Relaxed structures: Ni2GaS3

The Ni and Ga atoms of Ni2GaS3 were arranged in different patterns on the sites that they share. All patterns used one cell of 12 atoms with 6 of these sites, and the atoms and the lattice relaxed.

Ni2GaS3 (Cc), relaxed in PBEsol (VASP):
{"group": "Cc", "cell": {"a": 6.286, "b": 10.828, "c": 6.234, "beta": 109.72}, "sites": [["Ga", "4a", 0.4837, 0.0883, 0.4878], ["Ni", "4a", 0.0008, 0.0845, 0.0033], ["Ni", "4a", 0.4859, 0.251, 0.9948], ["S", "4a", 0.0963, 0.0821, 0.3692], ["S", "4a", 0.1221, 0.24, 0.8625], ["S", "4a", 0.1282, 0.4106, 0.3824]]}

Ni2GaS3 (Cm), Imm2 order, relaxed in r2SCAN (VASP):
{"group": "Cm", "cell": {"a": 6.254, "b": 10.996, "c": 3.631, "beta": 125.48}, "sites": [["Ga", "2a", 0.2452, 0.5, 0.9777], ["Ni", "4b", 0.2668, 0.1676, 0.0006], ["S", "2a", 0.0296, 0, 0.7624], ["S", "4b", 0.0014, 0.3246, 0.735]]}

Ni2GaS3 (Cm), Imm2 order, relaxed in PBEsol (VASP):
{"group": "Cm", "cell": {"a": 6.221, "b": 10.933, "c": 3.604, "beta": 125.38}, "sites": [["Ga", "2a", 0.244, 0.5, 0.9773], ["Ni", "4b", 0.2668, 0.1673, 0.0004], ["S", "2a", 0.0332, 0, 0.7664], ["S", "4b", 0.0001, 0.3229, 0.7334]]}

Ni2GaS3 (Cm), Cm order, relaxed in PBEsol (VASP):
{"group": "Cm", "cell": {"a": 6.173, "b": 10.634, "c": 6.075, "beta": 105.88}, "sites": [["Ga", "4b", 0.0671, 0.3303, 0.005], ["Ni", "2a", 0.082, 0, 0.0891], ["Ni", "2a", 0.1585, 0.5, 0.4995], ["Ni", "4b", 0.0743, 0.1335, 0.469], ["S", "2a", 0.2288, 0.5, 0.8837], ["S", "2a", 0.3057, 0, 0.4113], ["S", "4b", 0.1822, 0.1501, 0.8637], ["S", "4b", 0.2193, 0.3138, 0.39]]}
